Relaxed structures: Zr2V3Cr

In Zr2V3Cr, every Zr atom was replaced by Ti, Hf or Ta. Each began in the structure of Zr2V3Cr, and the atoms and the lattice relaxed within its symmetry.

Zr2V3Cr (R-3m), relaxed in SCAN+rVV10 (VASP):
{"group": "R-3m", "cell": {"a": 5.298, "c": 11.674}, "sites": [["Cr", "3a", 0, 0, 0], ["V", "9d", 0, 0.5, 0.5], ["Zr", "6c", 0, 0, 0.3734]]}

Zr2V3Cr (R-3m), relaxed in AM05 (SIESTA):
{"group": "R-3m", "cell": {"a": 5.235, "c": 11.903}, "sites": [["Cr", "3a", 0, 0, 0], ["V", "9d", 0, 0.5, 0.5], ["Zr", "6c", 0, 0, 0.3739]]}

Ti2V3Cr (R-3m), relaxed in PBEsol (our DFT code):
{"group": "R-3m", "cell": {"a": 5.063, "c": 11.389}, "sites": [["Cr", "3a", 0, 0, 0], ["Ti", "6c", 0, 0, 0.3739], ["V", "9d", 0, 0.5, 0.5]]}

Ti2V3Cr (R-3m), relaxed in HSE12s (our DFT code):
{"group": "R-3m", "cell": {"a": 5.158, "c": 11.067}, "sites": [["Cr", "3a", 0, 0, 0], ["Ti", "6c", 0, 0, 0.3738], ["V", "9d", 0, 0.5, 0.5]]}

Ti2V3Cr (R-3m), relaxed in HSE06 (our DFT code):
{"group": "R-3m", "cell": {"a": 5.142, "c": 11.154}, "sites": [["Cr", "3a", 0, 0, 0], ["Ti", "6c", 0, 0, 0.3736], ["V", "9d", 0, 0.5, 0.5]]}

Hf2V3Cr (R-3m), relaxed in PBEsol (our DFT code):
{"group": "R-3m", "cell": {"a": 5.197, "c": 11.808}, "sites": [["Cr", "3a", 0, 0, 0], ["Hf", "6c", 0, 0, 0.3736], ["V", "9d", 0, 0.5, 0.5]]}

Hf2V3Cr (R-3m), relaxed in HSE12s (our DFT code):
{"group": "R-3m", "cell": {"a": 5.348, "c": 11.402}, "sites": [["Cr", "3a", 0, 0, 0], ["Hf", "6c", 0, 0, 0.3726], ["V", "9d", 0, 0.5, 0.5]]}

Hf2V3Cr (R-3m), relaxed in HSE06 (our DFT code):
{"group": "R-3m", "cell": {"a": 5.32, "c": 11.498}, "sites": [["Cr", "3a", 0, 0, 0], ["Hf", "6c", 0, 0, 0.3727], ["V", "9d", 0, 0.5, 0.5]]}

Ta2V3Cr (R-3m), relaxed in PBEsol (our DFT code):
{"group": "R-3m", "cell": {"a": 4.983, "c": 11.99}, "sites": [["Cr", "3a", 0, 0, 0], ["Ta", "6c", 0, 0, 0.3747], ["V", "9d", 0, 0.5, 0.5]]}

Ta2V3Cr (R-3m), relaxed in SCAN+rVV10 (VASP):
{"group": "R-3m", "cell": {"a": 5.006, "c": 11.917}, "sites": [["Cr", "3a", 0, 0, 0], ["Ta", "6c", 0, 0, 0.3749], ["V", "9d", 0, 0.5, 0.5]]}

Ta2V3Cr (R-3m), relaxed in HSE12s (our DFT code):
{"group": "R-3m", "cell": {"a": 5.05, "c": 11.746}, "sites": [["Cr", "3a", 0, 0, 0], ["Ta", "6c", 0, 0, 0.3752], ["V", "9d", 0, 0.5, 0.5]]}

Ta2V3Cr (R-3m), relaxed in HSE06 (our DFT code):
{"group": "R-3m", "cell": {"a": 5.021, "c": 11.916}, "sites": [["Cr", "3a", 0, 0, 0], ["Ta", "6c", 0, 0, 0.3751], ["V", "9d", 0, 0.5, 0.5]]}

Ta2V3Cr (R-3m), relaxed in AM05 (SIESTA):
{"group": "R-3m", "cell": {"a": 4.985, "c": 12.006}, "sites": [["Cr", "3a", 0, 0, 0], ["Ta", "6c", 0, 0, 0.3747], ["V", "9d", 0, 0.5, 0.5]]}

Ta2V3Cr (R-3m), held on the lattice of Zr2V3Cr, relaxed in r2SCAN (our DFT code):
{"group": "R-3m", "cell": {"a": 5.345, "c": 11.709}, "sites": [["Cr", "3a", 0, 0, 0], ["Ta", "6c", 0, 0, 0.3752], ["V", "9d", 0, 0.5, 0.5]]}

Ta2V3Cr (R-3m), held on the lattice of Zr2V3Cr, relaxed in PBEsol (our DFT code):
{"group": "R-3m", "cell": {"a": 5.233, "c": 11.85}, "sites": [["Cr", "3a", 0, 0, 0], ["Ta", "6c", 0, 0, 0.3751], ["V", "9d", 0, 0.5, 0.5]]}

Ta2V3Cr (R-3m), held on the lattice of Zr2V3Cr, relaxed in HSE12s (our DFT code):
{"group": "R-3m", "cell": {"a": 5.401, "c": 11.32}, "sites": [["Cr", "3a", 0, 0, 0], ["Ta", "6c", 0, 0, 0.3746], ["V", "9d", 0, 0.5, 0.5]]}

Ta2V3Cr (R-3m), held on the lattice of Zr2V3Cr, relaxed in HSE06 (our DFT code):
{"group": "R-3m", "cell": {"a": 5.373, "c": 11.427}, "sites": [["Cr", "3a", 0, 0, 0], ["Ta", "6c", 0, 0, 0.3748], ["V", "9d", 0, 0.5, 0.5]]}
